Computed properties of Hf3Mn3GaSb2 (P-62m)

Hf3Mn3GaSb2 was derived from Hf3Zr3GaSb2 (P-62m) by replacing Zr by Mn.

Method
Our DFT code relaxed the cell in PBEsol, with our DFT code's soft PAW datasets, plane waves to 420 eV, Gaussian smearing of 0.1 eV. A copy was also relaxed with the machine-learned potential PET-OMat-S.

Computing times, on virtual CPUs of a shared AMD EPYC server
Method | k-points | One run
PBEsol (our DFT code) | 5×5×8 | 89 s on 1 CPU
PET-OMat-S | n/a | under 1 s on 1 CPU
PBEsol+DMFT (w2dynamics) | 10×6×6 | not given
One run is the wall time to compute the 9-atom cell from scratch, at fixed geometry with those k-points, plus any analysis of its bands, orbitals and charges, which differs between methods. DMFT's k-points and times are for primitive cells, which can have fewer atoms, and one run covers its bands and all the iterations of its loop.

A machine-learned potential finds that this structure, once disturbed, distorts and gains at least 286 meV per atom. The formation energy's elemental references include antiferromagnetic fcc Mn. The density of states is a broadened average over interpolated bands, and can be 20% or more from the value at the Fermi level itself. Bulk Hf3Mn3GaSb2 was computed with parallel spins. At its relaxed geometry under PBEsol, the lower of two antiparallel starts ends about 40 meV per magnetic atom higher, and no other order was tried.

Structure
The crystal is hexagonal, P-62m (No. 189), with a = 7.609 Å, c = 3.266 Å. Its sites are Ga 1b (0, 0, 1/2); Mn 3g (0, 0.6450, 1/2); Sb 2c (1/3, 2/3, 0); Hf 3f (0, 0.2694, 0).

Stability
At 0 K, PBEsol finds it unstable, with imaginary vibration at the zone centre (down to 45i cm⁻¹).

Properties
Property | PBEsol | PET-OMat-S
Formation energy (eV/atom) | −0.014 | −0.010
Spin moment per atom (μB) | 0.85 | n/a
Volume per atom (Å³) | 18.20 | 19.10
Bulk modulus (GPa) | n/a | 121
Density of states within 0.4 eV of E_F (states/eV per atom) | 0.71 | n/a

It has no band gap in PBEsol, and the states at the Fermi level are mainly Mn d and Hf d. VdW-DF2 in the program VASP has no result, as it relaxes the crystal to another structure. r2SCAN in our DFT code has no result, as it relaxes the crystal to another structure. Dynamical mean-field theory (PBEsol+DMFT in w2dynamics; U = 6 eV and J = 0.76 eV on Mn d; a static U of 2 eV on Sb p) describes the paramagnet at 600 K. Such results depend on U and J, and some true Mott insulators stay metals. The paramagnet is a bad metal, in which d electrons of Mn scatter too strongly to form quasiparticles, so it has no mass enhancement. It has unscreened d moments of up to 3.0 μB.